Relaxed structures: TiWO5

Biaxial strain was applied to TiWO5 in the (100) plane. Positive strain is tensile. Indices refer to the conventional cell of the ordered crystal (Amm2). The atoms and the rest of the lattice relaxed, so that the only stress is the imposed one.

TiWO5 (Amm2), unstable to distortion according to a learned potential, relaxed in PBE (VASP):
{"group": "Amm2", "cell": {"a": 3.787, "b": 3.825, "c": 12.845}, "sites": [["O", "2a", 0, 0, 0.0076], ["O", "2a", 0, 0, 0.3071], ["O", "2a", 0, 0, 0.6713], ["O", "2b", 0.5, 0, 0.1529], ["O", "2b", 0.5, 0, 0.8554], ["Ti", "2a", 0, 0, 0.8562], ["W", "2a", 0, 0, 0.1496]]}

TiWO5 (Amm2), -0.75% biaxial strain in the (100) plane, relaxed in PBE (VASP):
{"group": "Amm2", "cell": {"a": 3.79, "b": 3.796, "c": 12.748}, "sites": [["O", "2a", 0, 0, 0.007], ["O", "2a", 0, 0, 0.3078], ["O", "2a", 0, 0, 0.672], ["O", "2b", 0.5, 0, 0.1527], ["O", "2b", 0.5, 0, 0.8551], ["Ti", "2a", 0, 0, 0.8559], ["W", "2a", 0, 0, 0.1495]]}

TiWO5 (Amm2), +0.75% biaxial strain in the (100) plane, relaxed in PBE (VASP):
{"group": "Amm2", "cell": {"a": 3.784, "b": 3.854, "c": 12.941}, "sites": [["O", "2a", 0, 0, 0.0081], ["O", "2a", 0, 0, 0.3064], ["O", "2a", 0, 0, 0.6706], ["O", "2b", 0.5, 0, 0.1531], ["O", "2b", 0.5, 0, 0.8556], ["Ti", "2a", 0, 0, 0.8566], ["W", "2a", 0, 0, 0.1496]]}

TiWO5 (Amm2), +1.5% biaxial strain in the (100) plane, relaxed in PBE (VASP):
{"group": "Amm2", "cell": {"a": 3.78, "b": 3.882, "c": 13.037}, "sites": [["O", "2a", 0, 0, 0.0087], ["O", "2a", 0, 0, 0.3057], ["O", "2a", 0, 0, 0.6701], ["O", "2b", 0.5, 0, 0.1532], ["O", "2b", 0.5, 0, 0.856], ["Ti", "2a", 0, 0, 0.8567], ["W", "2a", 0, 0, 0.1495]]}

TiWO5 (Amm2), +1.5% biaxial strain in the (100) plane, other dimensions held, relaxed in PBE (VASP):
{"group": "Amm2", "cell": {"a": 3.787, "b": 3.882, "c": 13.037}, "sites": [["O", "2a", 0, 0, 0.0087], ["O", "2a", 0, 0, 0.3057], ["O", "2a", 0, 0, 0.6701], ["O", "2b", 0.5, 0, 0.1531], ["O", "2b", 0.5, 0, 0.8561], ["Ti", "2a", 0, 0, 0.8568], ["W", "2a", 0, 0, 0.1495]]}
